Relaxed structures: Zr6CuBi2

The amount of Hf in Zr6CuBi2 was varied, by putting it in place of one Zr atom (11-fold site) in cells of 27, 18 and 9 atoms. In each cell the atoms and the lattice relaxed.

Zr6CuBi2 (P-62m), relaxed in PBE (Quantum ESPRESSO):
{"group": "P-62m", "cell": {"a": 7.85, "c": 3.801}, "sites": [["Bi", "2c", "1/3", "2/3", 0], ["Cu", "1b", 0, 0, 0.5], ["Zr", "3f", 0, 0.2381, 0], ["Zr", "3g", 0, 0.6054, 0.5]]}

Zr6CuBi2 (P-62m), relaxed in SCAN (VASP):
{"group": "P-62m", "cell": {"a": 7.804, "c": 3.786}, "sites": [["Bi", "2c", "1/3", "2/3", 0], ["Cu", "1b", 0, 0, 0.5], ["Zr", "3f", 0, 0.2377, 0], ["Zr", "3g", 0, 0.6027, 0.5]]}

Hf substituting for Zr (11-fold site) in Zr6CuBi2 (P-62m), 5.56% Hf, relaxed in PBE (Quantum ESPRESSO):
27
Lattice="-7.8489 -0.0009 -3.8 3.9252 6.7987 -3.8 3.9237 -6.7978 -3.8" pbc="T T T"
Cu 0.004 0.006 -9.497
Bi 0 -4.528 -7.593
Bi -3.921 -2.264 -7.593
Zr -0.934 -1.617 -7.596
Zr 1.873 0.003 -7.601
Zr -0.934 1.623 -7.601
Hf -2.4 -4.157 -5.7
Zr 1.553 -2.678 -5.698
Zr -3.096 0.005 -5.698
Cu 0 0.001 -5.699
Zr 4.752 0.003 -5.7
Zr 1.547 2.68 -5.711
Zr -2.373 4.117 -5.7
Zr 2.993 -5.175 -3.801
Bi -0.001 -4.531 -3.807
Bi -3.924 -2.266 -3.807
Zr -0.936 -1.621 -3.808
Zr -5.978 0.004 -3.801
Zr 1.868 0.002 -3.799
Zr -0.933 1.619 -3.799
Bi 3.922 2.269 -3.8
Bi 0.005 4.531 -3.8
Zr 2.993 5.184 -3.795
Zr 1.544 -2.681 -1.902
Zr -3.094 -0.004 -1.902
Cu -0.003 -0.004 -1.9
Zr 1.548 2.682 -1.89

Hf substituting for Zr (11-fold site) in Zr6CuBi2 (P-62m), 8.33% Hf, relaxed in PBE (Quantum ESPRESSO):
{"group": "Amm2", "cell": {"a": 7.597, "b": 13.592, "c": 7.849}, "sites": [["Bi", "8f", 0.2503, 0.1664, 0.4996], ["Cu", "2a", 0, 0, 0.0012], ["Cu", "2b", 0.5, 0, 0.9983], ["Hf", "2b", 0.5, 0, 0.6114], ["Zr", "2a", 0, 0, 0.6059], ["Zr", "4c", 0.2519, 0, 0.2379], ["Zr", "4d", 0, 0.1972, 0.1969], ["Zr", "4e", 0.5, 0.1974, 0.197], ["Zr", "8f", 0.2495, 0.1192, 0.8803]]}

Hf substituting for Zr (11-fold site) in Zr6CuBi2 (P-62m), 16.7% Hf, relaxed in PBE (Quantum ESPRESSO):
9
Lattice="0 0 3.7935 7.8423 0.006 0 -3.916 6.7946 0" pbc="T T T"
Zr 1.875 0.01 0
Zr -0.929 1.628 0
Bi 3.918 2.279 0
Bi 0.015 4.532 0
Zr 2.994 5.185 0
Cu 0.002 0.003 1.897
Zr 4.743 0.011 1.897
Hf 1.524 2.639 1.897
Zr -2.362 4.113 1.897

Hf substituting for Zr (11-fold site) in Zr6CuBi2 (P-62m), 16.7% Hf, relaxed in SCAN (VASP):
9
Lattice="0 0 3.7684 7.7862 0.0072 0 -3.8869 6.7466 0" pbc="T T T"
Zr 1.859 0.013 0
Zr -0.918 1.616 0
Bi 3.883 2.266 0
Bi 0.021 4.495 0
Zr 2.974 5.151 0
Cu 0 0 1.884
Zr 4.689 0.012 1.884
Hf 1.525 2.641 1.884
Zr -2.334 4.067 1.884
